Relaxed structures: Li2CuO2

The Li and Cu atoms of Li2CuO2 were arranged in different patterns on the sites that they share. All patterns used one cell of 10 atoms with 6 of these sites, and the atoms and the lattice relaxed.

Li2CuO2 (C2/m), relaxed in LDA (VASP):
{"group": "C2/m", "cell": {"a": 4.701, "b": 8.535, "c": 4.72, "beta": 102.35}, "sites": [["Cu", "4g", 0, 0.1641, 0], ["Li", "2b", 0, 0.5, 0], ["Li", "2c", 0, 0, 0.5], ["Li", "4h", 0, 0.2927, 0.5], ["O", "8j", 0.25, 0.3449, 0.2438]]}

Li2CuO2 (Imm2), spin-polarized, relaxed in LDA (VASP):
{"group": "Imm2", "cell": {"a": 2.936, "b": 3.636, "c": 9.146}, "sites": [["Cu", "2b", 0, 0.5, 0.2967], ["Li", "2b", 0, 0.5, 0.707], ["Li", "2b", 0, 0.5, 0.9967], ["O", "2a", 0, 0, 0.3498], ["O", "2a", 0, 0, 0.6498]]}
